Sc2Zr2N3 (C2/m)

The starting structure is a calculated one from the Alexandria database (agm003305649).

Our DFT code relaxed the cell in r2SCAN, with our DFT code's soft PAW datasets, plane waves to 500 eV, Gaussian smearing of 0.1 eV. That geometry also served for the hybrid HSE06 (our DFT code) and the hybrid HISS+SOC (our DFT code). A copy was also relaxed with PBEsol (our DFT code).

Computing times, on virtual CPUs of a shared AMD EPYC server
Method | k-points | One run
r2SCAN (our DFT code) | 13×13×7 | 2.1 min on 1 CPU
r2SCAN (VASP) | 13×13×7 | not given
PBEsol (our DFT code) | 13×13×7 | 72 s on 1 CPU
r2SCAN+SOC (our DFT code) | 13×13×7 | 2.3 min on 4 CPUs
HSE06 (our DFT code) | 12×12×7 | 2.3 min on 8 CPUs
HISS+SOC (our DFT code) | 12×12×7 | 15 min on 16 CPUs
One run is the wall time to compute the 7-atom cell from scratch, at fixed geometry with those k-points, plus any analysis of its bands, orbitals and charges, which differs between methods.

HSE06 tends to make a metal's bands too wide and its moments too large, so a GGA is often nearer to measurement. HISS+SOC tends to make a metal's bands too wide and its moments too large, so a GGA is often nearer to measurement. HISS is a doubly range-separated hybrid on PBE, with exact exchange only at middle range. The density of states is a broadened average over interpolated bands, and can be 20% or more from the value at the Fermi level itself.

Monoclinic, C2/m (No. 12), with a = 10.706 Å, b = 3.237 Å, c = 5.572 Å, β = 101.1°
N 2a (0, 0, 0), 4i (0.7508, 0, 0.245)
Sc 4i (0.3733, 0, 0.118)
Zr 4i (0.1333, 0, 0.364)

Property | Method and value
Formation energy (eV/atom) | r2SCAN gives −1.788, PBEsol gives −1.752
Volume per atom (Å³) | r2SCAN gives 13.54, PBEsol gives 13.23
Bulk modulus (GPa) | PBEsol gives 179
Density of states at E_F (states/eV per atom) | r2SCAN gives 0.36, HSE06 gives 0.26, PBEsol gives 0.39, HISS+SOC gives 0.25
Shear modulus (GPa) | PBEsol gives 116
Debye temperature from elasticity (K) | PBEsol gives 633
Highest phonon at Γ (cm⁻¹) | PBEsol gives 553

It has no band gap in r2SCAN, and the states at the Fermi level are mainly Zr d and Sc d. It has none in HSE06 or HISS+SOC either. The machine-learned potential SevenNet-0 disagrees on the shear modulus, giving 74 GPa.

At 0 K, PBEsol finds no imaginary vibration at the zone centre.